Nb3Pt5 (P4/mmm)

This crystal was modelled from V3Pt5 (P4/mmm) by replacing V by Nb.

Structure relaxed by r2SCAN in a DFT program. Relaxed separately: the hybrid HSE06, PBEsol and the machine-learned potential PET-OMat-S.

Computing times, on virtual CPUs of a shared AMD EPYC server
Method | k-points | One run
r2SCAN | 14×14×3 | 76 s on 1 CPU
PBEsol | 14×14×3 | 39 s on 1 CPU
r2SCAN+rVV10 | 14×14×3 | 40 s on 1 CPU
HSE06 | 11×11×3 | 34 s on 8 CPUs
PET-OMat-S | n/a | under 1 s on 1 CPU
PBEsol+DMFT (w2dynamics) | 12×12×2 | not given
One run is the wall time to compute the 8-atom cell from scratch, at fixed geometry with those k-points, plus any analysis of its bands, orbitals and charges, which differs between methods. DMFT's k-points and times are for primitive cells, which can have fewer atoms, and one run covers its bands and all the iterations of its loop.

HSE06 tends to make a metal's bands too wide and its moments too large, so a GGA is often nearer to measurement. The density of states is a broadened average over interpolated bands, and can be 20% or more from the value at the Fermi level itself.

data_Nb3Pt5
_symmetry_space_group_name_H-M 'P4/mmm'
_symmetry_Int_Tables_number 123
_cell_length_a 2.819
_cell_length_b 2.819
_cell_length_c 16.094
_cell_angle_alpha 90
_cell_angle_beta 90
_cell_angle_gamma 90
loop_
_atom_site_label
_atom_site_fract_x
_atom_site_fract_y
_atom_site_fract_z
Nb1 0 0 0
Nb2 0.5 0.5 0.3727
Pt1 0 0 0.5
Pt2 0 0 0.2523
Pt3 0.5 0.5 0.1205

Property | r2SCAN | HSE06 | PBEsol | PET-OMat-S
Formation energy (eV/atom) | −0.657 | −0.713 | −0.626 | −0.584
Volume per atom (Å³) | 15.98 | 15.77 | 15.66 | 16.30
Bulk modulus (GPa) | 241 | n/a | 255 | 216
Density of states at E_F (states/eV per atom) | 0.62 | 0.46 | 0.64 | n/a
Shear modulus (GPa) | 105 | n/a | 115 | 94
Debye temperature from elasticity (K) | 336 | n/a | 350 | 319
Highest phonon at Γ (cm⁻¹) | n/a | n/a | 248 | 217

It has no band gap in r2SCAN, and the states at the Fermi level are mainly Pt d and Nb d. It has none in HSE06 either. Dynamical mean-field theory (PBEsol+DMFT in w2dynamics; U = 3 eV and J = 0.48 eV on Nb d) describes the paramagnet at 600 K. Such results depend on U and J. The paramagnet is a Fermi liquid. It has a mass enhancement of 1.1 and no large unscreened d moment.

At 0 K, PBEsol finds no imaginary vibration at the zone centre.